Computed properties of Ta6AuSb (Pm-3)

This crystal was built from Ta3Sb (Pm-3n) by replacing 50% of the Sb by Au in an ordered pattern.

PBE: plane-wave DFT (VASP), gave the structure
SevenNet-0: machine-learned potential, relaxed for itself
AM05: plane-wave DFT (Quantum ESPRESSO), relaxed for itself

Computing times, on virtual CPUs of a shared server
Method | k-points | One run
PBE (VASP) | 7×7×7 | not given
AM05 (Quantum ESPRESSO) | 7×7×7 | 1.8 min on 8 CPUs
SevenNet-0 | n/a | under 1 s on 1 CPU
One run is the wall time to compute the 8-atom cell from scratch, at fixed geometry with those k-points, plus any analysis of its bands, orbitals and charges, which differs between methods.

The density of states is a broadened average over interpolated bands, and can be 20% or more from the value at the Fermi level itself. The orbitals' densities at the program's own Fermi level add up to more than the PBE density of states. Two such values in three are over 10% too low, and some by half.

data_Ta6AuSb
_symmetry_space_group_name_H-M 'Pm-3'
_symmetry_Int_Tables_number 200
_cell_length_a 5.274
_cell_length_b 5.274
_cell_length_c 5.274
_cell_angle_alpha 90
_cell_angle_beta 90
_cell_angle_gamma 90
loop_
_atom_site_label
_atom_site_fract_x
_atom_site_fract_y
_atom_site_fract_z
Au1 0 0 0
Sb1 0.5 0.5 0.5
Ta1 0 0.5 0.2495

At 0 K, PBE finds it unstable against strain.

Method | Formation energy (eV/atom) | Volume per atom (Å³) | Density of states within 0.4 eV of E_F (states/eV per atom)
PBE | −0.024 | 18.34 | 1.10
SevenNet-0 | −0.096 | 18.50 | n/a
AM05 | −0.073 | 17.70 | 1.07

It has no band gap in PBE, and the states at the Fermi level are mainly Ta d.